Relaxed structures: Au2Cu2In

In Au2Cu2In, every Cu atom was replaced by Ni or Ag. Each began in the structure of Au2Cu2In, and the atoms and the lattice relaxed within its symmetry.

Au2Ag2In (P3m1), held on the lattice of Au2Cu2In, relaxed in PBEsol (VASP):
{"group": "P3m1", "cell": {"a": 2.896, "c": 22.001}, "sites": [["Ag", "1a", 0, 0, 0.8519], ["Ag", "1c", "2/3", "1/3", 0.1509], ["Ag", "1c", "2/3", "1/3", 0.3488], ["Ag", "1c", "2/3", "1/3", 0.9493], ["Au", "1a", 0, 0, 0.2501], ["Au", "1a", 0, 0, 0.4472], ["Au", "1c", "2/3", "1/3", 0.5487], ["Au", "1c", "2/3", "1/3", 0.7525], ["In", "1a", 0, 0, 0.0502], ["In", "1a", 0, 0, 0.6504]]}
